Crystal record: Cu2InAuSn2 (P-4m2)

This crystal was built from CuInSn (P42/mmc) by replacing 50% of the In by Au in an ordered pattern.

Method
Structure relaxed by r2SCAN in our DFT code. Relaxed separately: the hybrid HSE06 (our DFT code), PBEsol (our DFT code) and the machine-learned potential SevenNet-l3i5.

Computing times, on virtual CPUs of a shared AMD EPYC server
Method | k-points | One run
r2SCAN (our DFT code) | 9×9×6 | 78 s on 1 CPU
r2SCAN (VASP) | 9×9×6 | not given
PBEsol (our DFT code) | 9×9×6 | 40 s on 1 CPU
r2SCAN+rVV10 (our DFT code) | 9×9×6 | 56 s on 1 CPU
HSE06 (our DFT code) | 7×7×5 | 69 s on 4 CPUs
HISS (our DFT code) | 7×7×5 | 63 s on 4 CPUs
SevenNet-l3i5 | n/a | under 1 s on 1 CPU
One run is the wall time to compute the 6-atom cell from scratch, at fixed geometry with those k-points, plus any analysis of its bands, orbitals and charges, which differs between methods.

HSE06 tends to make a metal's bands too wide and its moments too large, so a GGA is often nearer to measurement. The density of states is a broadened average over interpolated bands, and can be 20% or more from the value at the Fermi level itself.

Properties
Property | r2SCAN | HSE06 | PBEsol | SevenNet-l3i5
Formation energy (eV/atom) | −0.010 | −0.014 | −0.039 | −0.006
Volume per atom (Å³) | 20.07 | 20.35 | 19.70 | 21.09
Bulk modulus (GPa) | n/a | 76 | 87 | n/a
Density of states at E_F (states/eV per atom) | 0.34 | 0.31 | 0.36 | n/a
Highest phonon at Γ (cm⁻¹) | 183 | 179 | 188 | 148

It has no band gap in r2SCAN. It has none in HSE06 or HISS either. BLYP in the program VASP disagrees on the volume per atom, giving 22.90 Å³.

Stability
At 0 K, r2SCAN finds no imaginary vibration at the zone centre, though SevenNet-l3i5 finds it unstable against strain.

Structure
The crystal is tetragonal, P-4m2 (No. 115), with a = 4.393 Å, c = 6.240 Å. Its sites are Cu 2g (0, 1/2, 0.247); Au 1a (0, 0, 0); In 1d (0, 0, 1/2); Sn 1b (1/2, 1/2, 0), 1c (1/2, 1/2, 1/2).